Crystal record: Na6CTe (P-6m2)

The starting structure is that of Na3Sb (P6_3/mmc), with Sb replaced by equal parts of C and Te in one ordered arrangement.

Method
PBEsol: plane-wave DFT (Quantum ESPRESSO), gave the structure
PET-MAD-S 1.6: machine-learned potential, relaxed for itself

Computing times, on virtual CPUs of a shared server
Method | k-points | One run
PBEsol (Quantum ESPRESSO) | 9×9×4 | 2.2 min on 2 CPUs
revTPSS (VASP) | 9×9×4 | not given
PET-MAD-S 1.6 | n/a | under 1 s on 1 CPU
One run is the wall time to compute the 8-atom cell from scratch, at fixed geometry with those k-points, plus any analysis of its bands, orbitals and charges, which differs between methods.

A machine-learned potential finds that this structure, once disturbed, distorts and gains at least 39 meV per atom. The formation energy's elemental references include diamond-cubic C.

Properties
Property | PBEsol | PET-MAD-S 1.6
Formation energy (eV/atom) | 0.215 | 0.093
Volume per atom (Å³) | 25.01 | 25.00

It has no band gap in PBEsol. Local-orbital PBE in the program CP2K has no result, as its relaxation didn't settle in 14 steps.

Stability
At 0 K, PET-MAD-S 1.6 finds it unstable, with imaginary vibration in a supercell of 32 atoms (down to 72i cm⁻¹). In PBEsol it is unstable against its elements.

Structure
Hexagonal, P-6m2 (No. 187), with a = 5.040 Å, c = 9.095 Å
C 1f (2/3, 1/3, 1/2)
Na 2h (1/3, 2/3, 0.353), 2i (2/3, 1/3, 0.227), 1a (0, 0, 0), 1b (0, 0, 1/2)
Te 1c (1/3, 2/3, 0)